Relaxed structures: C2H5O3Re

Hydrostatic pressure was applied to C2H5O3Re. The atoms and the lattice relaxed at each pressure.

C2H5O3Re (P21/c), relaxed in HSE06+D3 (VASP):
{"group": "P2_1/c", "cell": {"a": 6.444, "b": 5.221, "c": 15.536, "beta": 108.37}, "sites": [["C", "4e", 0.1332, 0.1863, 0.3948], ["C", "4e", 0.2197, 0.2161, 0.9916], ["H", "4e", 0.033, 0.7468, 0.6405], ["H", "4e", 0.1188, 0.211, 0.5309], ["H", "4e", 0.1345, 0.5228, 0.8901], ["H", "4e", 0.2165, 0.0078, 0.9948], ["H", "4e", 0.386, 0.2193, 0.526], ["O", "4e", 0.2004, 0.1855, 0.2115], ["O", "4e", 0.3058, 0.6357, 0.3205], ["O", "4e", 0.4246, 0.6936, 0.1301], ["Re", "4e", 0.3196, 0.1904, 0.8171]]}

C2H5O3Re (P21/c), relaxed in rVV10 (our DFT code):
{"group": "P2_1/c", "cell": {"a": 6.343, "b": 5.001, "c": 15.527, "beta": 106.83}, "sites": [["C", "4e", 0.1343, 0.1869, 0.3999], ["C", "4e", 0.2308, 0.2047, 0.9956], ["H", "4e", 0.0353, 0.7428, 0.6316], ["H", "4e", 0.1335, 0.5331, 0.897], ["H", "4e", 0.1348, 0.2216, 0.5394], ["H", "4e", 0.2272, 0.5147, 0.4974], ["H", "4e", 0.401, 0.2291, 0.5262], ["O", "4e", 0.1813, 0.1823, 0.2084], ["O", "4e", 0.3096, 0.6534, 0.3185], ["O", "4e", 0.4238, 0.6808, 0.1403], ["Re", "4e", 0.3143, 0.192, 0.8139]]}

C2H5O3Re (P21/c), relaxed in r2SCAN+D3(BJ) (our DFT code):
{"group": "P2_1/c", "cell": {"a": 6.33, "b": 4.964, "c": 15.491, "beta": 106.52}, "sites": [["C", "4e", 0.1352, 0.1865, 0.3995], ["C", "4e", 0.233, 0.204, 0.9944], ["H", "4e", 0.0338, 0.7443, 0.6312], ["H", "4e", 0.1353, 0.5337, 0.8967], ["H", "4e", 0.1411, 0.2195, 0.5391], ["H", "4e", 0.2265, 0.5152, 0.496], ["H", "4e", 0.4034, 0.233, 0.5233], ["O", "4e", 0.1826, 0.1841, 0.2097], ["O", "4e", 0.3096, 0.6504, 0.3183], ["O", "4e", 0.4289, 0.6807, 0.1419], ["Re", "4e", 0.3127, 0.1927, 0.8139]]}

C2H5O3Re (P21/c), at 1.5 GPa, relaxed in HSE06+D3 (VASP):
{"group": "P2_1/c", "cell": {"a": 6.234, "b": 4.954, "c": 15.176, "beta": 107.31}, "sites": [["C", "4e", 0.1339, 0.1794, 0.4009], ["C", "4e", 0.23, 0.2012, 0.9965], ["H", "4e", 0.0389, 0.7439, 0.1329], ["H", "4e", 0.1371, 0.2257, 0.5422], ["H", "4e", 0.1391, 0.5411, 0.9001], ["H", "4e", 0.22, 0.5182, 0.4956], ["H", "4e", 0.4043, 0.2405, 0.5282], ["O", "4e", 0.186, 0.172, 0.2089], ["O", "4e", 0.3081, 0.6437, 0.3195], ["O", "4e", 0.4204, 0.6753, 0.1352], ["Re", "4e", 0.3164, 0.2, 0.8157]]}

C2H5O3Re (P21/c), at 1.5 GPa, relaxed in rVV10 (our DFT code):
{"group": "P2_1/c", "cell": {"a": 6.181, "b": 4.779, "c": 15.247, "beta": 105.73}, "sites": [["C", "4e", 0.1346, 0.179, 0.4065], ["C", "4e", 0.2378, 0.1914, 0.0003], ["H", "4e", 0.0404, 0.7458, 0.1238], ["H", "4e", 0.1384, 0.551, 0.9075], ["H", "4e", 0.147, 0.2386, 0.549], ["H", "4e", 0.2309, 0.538, 0.4982], ["H", "4e", 0.4133, 0.2452, 0.5288], ["O", "4e", 0.172, 0.1698, 0.2082], ["O", "4e", 0.3092, 0.6589, 0.3194], ["O", "4e", 0.4203, 0.6674, 0.1427], ["Re", "4e", 0.3112, 0.2022, 0.8144]]}

C2H5O3Re (P21/c), at 1.5 GPa, relaxed in r2SCAN+D3(BJ) (our DFT code):
{"group": "P2_1/c", "cell": {"a": 6.157, "b": 4.735, "c": 15.151, "beta": 105.34}, "sites": [["C", "4e", 0.1349, 0.1792, 0.4065], ["C", "4e", 0.2394, 0.19, 0.9998], ["H", "4e", 0.0394, 0.7455, 0.1231], ["H", "4e", 0.1394, 0.5512, 0.9076], ["H", "4e", 0.1524, 0.2375, 0.5495], ["H", "4e", 0.2295, 0.5396, 0.4975], ["H", "4e", 0.415, 0.2496, 0.5266], ["O", "4e", 0.1727, 0.1723, 0.2092], ["O", "4e", 0.309, 0.6572, 0.3194], ["O", "4e", 0.425, 0.6678, 0.1443], ["Re", "4e", 0.3096, 0.2021, 0.8146]]}

C2H5O3Re (P21/c), at 3 GPa, relaxed in HSE06+D3 (VASP):
{"group": "P2_1/c", "cell": {"a": 6.115, "b": 4.786, "c": 14.947, "beta": 106.67}, "sites": [["C", "4e", 0.1337, 0.1727, 0.405], ["C", "4e", 0.2348, 0.1903, 0.999], ["H", "4e", 0.0432, 0.7337, 0.1282], ["H", "4e", 0.1431, 0.5549, 0.9075], ["H", "4e", 0.1475, 0.2385, 0.5488], ["H", "4e", 0.2199, 0.5361, 0.4947], ["H", "4e", 0.4137, 0.244, 0.0289], ["O", "4e", 0.1791, 0.1603, 0.2077], ["O", "4e", 0.308, 0.6465, 0.319], ["O", "4e", 0.4176, 0.6634, 0.1369], ["Re", "4e", 0.3142, 0.2091, 0.8153]]}

C2H5O3Re (P21/c), at 3 GPa, relaxed in rVV10 (our DFT code):
{"group": "P2_1/c", "cell": {"a": 6.089, "b": 4.634, "c": 15.05, "beta": 105.08}, "sites": [["C", "4e", 0.1359, 0.1712, 0.411], ["C", "4e", 0.2417, 0.1824, 0.0031], ["H", "4e", 0.0424, 0.7342, 0.1189], ["H", "4e", 0.1438, 0.5651, 0.9152], ["H", "4e", 0.1568, 0.2469, 0.5552], ["H", "4e", 0.2275, 0.5532, 0.4982], ["H", "4e", 0.4215, 0.2384, 0.0298], ["O", "4e", 0.1662, 0.1608, 0.2077], ["O", "4e", 0.3078, 0.6609, 0.3204], ["O", "4e", 0.4168, 0.6591, 0.1448], ["Re", "4e", 0.3095, 0.2112, 0.8148]]}

C2H5O3Re (P21/c), at 3 GPa, relaxed in r2SCAN+D3(BJ) (our DFT code):
{"group": "P2_1/c", "cell": {"a": 6.05, "b": 4.585, "c": 14.962, "beta": 104.54}, "sites": [["C", "4e", 0.1346, 0.1738, 0.411], ["C", "4e", 0.2429, 0.1821, 0.0029], ["H", "4e", 0.0428, 0.7392, 0.1178], ["H", "4e", 0.1411, 0.5634, 0.9144], ["H", "4e", 0.1608, 0.2452, 0.5558], ["H", "4e", 0.2291, 0.5543, 0.4988], ["H", "4e", 0.4224, 0.239, 0.0277], ["O", "4e", 0.1675, 0.1656, 0.2092], ["O", "4e", 0.3081, 0.6621, 0.3207], ["O", "4e", 0.4214, 0.6614, 0.1458], ["Re", "4e", 0.3079, 0.2087, 0.8153]]}

C2H5O3Re (P21/c), at 4.5 GPa, relaxed in HSE06+D3 (VASP):
{"group": "P2_1/c", "cell": {"a": 6.031, "b": 4.66, "c": 14.767, "beta": 105.98}, "sites": [["C", "4e", 0.1344, 0.1679, 0.409], ["C", "4e", 0.2382, 0.1811, 0.0014], ["H", "4e", 0.0456, 0.7245, 0.1234], ["H", "4e", 0.1484, 0.5649, 0.9143], ["H", "4e", 0.157, 0.247, 0.5546], ["H", "4e", 0.2168, 0.5502, 0.495], ["H", "4e", 0.4207, 0.2282, 0.0293], ["O", "4e", 0.1723, 0.1547, 0.2071], ["O", "4e", 0.3078, 0.6504, 0.3196], ["O", "4e", 0.4162, 0.6563, 0.1391], ["Re", "4e", 0.3119, 0.2146, 0.8155]]}

C2H5O3Re (P21/c), at 4.5 GPa, relaxed in rVV10 (our DFT code):
{"group": "P2_1/c", "cell": {"a": 6.016, "b": 4.513, "c": 14.935, "beta": 104.33}, "sites": [["C", "4e", 0.1349, 0.1689, 0.4142], ["C", "4e", 0.2448, 0.1775, 0.0052], ["H", "4e", 0.0447, 0.7341, 0.1148], ["H", "4e", 0.142, 0.5731, 0.9195], ["H", "4e", 0.1616, 0.246, 0.0593], ["H", "4e", 0.2317, 0.564, 0.4995], ["H", "4e", 0.426, 0.236, 0.0303], ["O", "4e", 0.1623, 0.1584, 0.2077], ["O", "4e", 0.3067, 0.6668, 0.3218], ["O", "4e", 0.4146, 0.6567, 0.1465], ["Re", "4e", 0.3078, 0.2148, 0.8153]]}

C2H5O3Re (P21/c), at 4.5 GPa, relaxed in r2SCAN+D3(BJ) (our DFT code):
{"group": "P2_1/c", "cell": {"a": 5.974, "b": 4.467, "c": 14.834, "beta": 103.84}, "sites": [["C", "4e", 0.1337, 0.171, 0.4141], ["C", "4e", 0.2458, 0.1775, 0.005], ["H", "4e", 0.0452, 0.7386, 0.114], ["H", "4e", 0.1392, 0.5719, 0.9187], ["H", "4e", 0.1647, 0.2473, 0.0598], ["H", "4e", 0.2334, 0.5648, 0.4999], ["H", "4e", 0.4267, 0.2375, 0.0285], ["O", "4e", 0.1629, 0.1626, 0.209], ["O", "4e", 0.3073, 0.6674, 0.322], ["O", "4e", 0.419, 0.6583, 0.1476], ["Re", "4e", 0.3063, 0.2129, 0.8156]]}

C2H5O3Re (P21/c), at 6 GPa, relaxed in HSE06+D3 (VASP):
{"group": "P2_1/c", "cell": {"a": 5.956, "b": 4.545, "c": 14.656, "beta": 104.92}, "sites": [["C", "4e", 0.133, 0.1669, 0.4125], ["C", "4e", 0.2415, 0.1769, 0.004], ["H", "4e", 0.0481, 0.7263, 0.1184], ["H", "4e", 0.1454, 0.5714, 0.9182], ["H", "4e", 0.1611, 0.2456, 0.0591], ["H", "4e", 0.2231, 0.5603, 0.4971], ["H", "4e", 0.4248, 0.2284, 0.0298], ["O", "4e", 0.167, 0.1542, 0.2075], ["O", "4e", 0.3072, 0.6575, 0.3211], ["O", "4e", 0.4156, 0.6539, 0.1417], ["Re", "4e", 0.3093, 0.2162, 0.8159]]}

C2H5O3Re (P21/c), at 6 GPa, relaxed in rVV10 (our DFT code):
{"group": "P2_1/c", "cell": {"a": 5.975, "b": 4.376, "c": 14.893, "beta": 103.56}, "sites": [["C", "4e", 0.1339, 0.1692, 0.417], ["C", "4e", 0.249, 0.1745, 0.0072], ["H", "4e", 0.0449, 0.7424, 0.1109], ["H", "4e", 0.1355, 0.5797, 0.9227], ["H", "4e", 0.1665, 0.2402, 0.0625], ["H", "4e", 0.2412, 0.5745, 0.5015], ["H", "4e", 0.4296, 0.2412, 0.0306], ["O", "4e", 0.1585, 0.1597, 0.2081], ["O", "4e", 0.3045, 0.676, 0.3238], ["O", "4e", 0.413, 0.6581, 0.1493], ["Re", "4e", 0.3059, 0.2173, 0.8158]]}

C2H5O3Re (P21/c), at 6 GPa, relaxed in r2SCAN+D3(BJ) (our DFT code):
{"group": "P2_1/c", "cell": {"a": 5.956, "b": 4.292, "c": 14.82, "beta": 103.07}, "sites": [["C", "4e", 0.1326, 0.1724, 0.4173], ["C", "4e", 0.2509, 0.1744, 0.0074], ["H", "4e", 0.0438, 0.7473, 0.6096], ["H", "4e", 0.1293, 0.5794, 0.9221], ["H", "4e", 0.1704, 0.2415, 0.0632], ["H", "4e", 0.2459, 0.5779, 0.5028], ["H", "4e", 0.4299, 0.2456, 0.029], ["O", "4e", 0.1584, 0.1662, 0.2096], ["O", "4e", 0.3033, 0.6805, 0.3247], ["O", "4e", 0.4178, 0.6626, 0.1514], ["Re", "4e", 0.3038, 0.215, 0.8164]]}
